Relaxed structures: Ge2AlTaO6

The Al and Ta atoms of Ge2AlTaO6 were arranged in different patterns on the sites that they share. All patterns used one cell of 20 atoms with 4 of these sites, and the atoms and the lattice relaxed.

Ge2AlTaO6 (R3), relaxed in rev-vdW-DF2 (VASP):
{"group": "R3", "cell": {"a": 5.004, "c": 19.687}, "sites": [["Al", "3a", 0, 0, 0.167], ["Ge", "3a", 0, 0, 0.3947], ["Ge", "3a", 0, 0, 0.605], ["O", "9b", 0.0154, 0.6713, 0.8872], ["O", "9b", 0.0161, 0.3453, 0.7795], ["Ta", "3a", 0, 0, 0.833]]}

Ge2AlTaO6 (R-3), R-3 order with 0% unlike pairs, unstable to distortion according to a learned potential, relaxed in rev-vdW-DF2 (VASP):
{"group": "R-3", "cell": {"a": 5.107, "c": 33.62}, "sites": [["Al", "6c", 0, 0, 0.3297], ["Ge", "6c", 0, 0, 0.0547], ["Ge", "6c", 0, 0, 0.4214], ["O", "18f", 0.0051, 0.3602, 0.4669], ["O", "18f", 0.0126, 0.6517, 0.0308], ["Ta", "6c", 0, 0, 0.1649]]}
